Relaxed structures: SrS

In SrS, a fraction x of the Sr atoms was replaced by Ba. Every composition used one cell of 8 atoms with 4 of these sites, and the atoms and the lattice relaxed.

Ba3SrS4 (Pm-3m), relaxed in PBE (GPAW):
{"group": "Pm-3m", "cell": {"a": 6.362}, "sites": [["Ba", "3d", 0, 0, 0.5], ["S", "1a", 0, 0, 0], ["S", "3c", 0, 0.5, 0.5], ["Sr", "1b", 0.5, 0.5, 0.5]]}
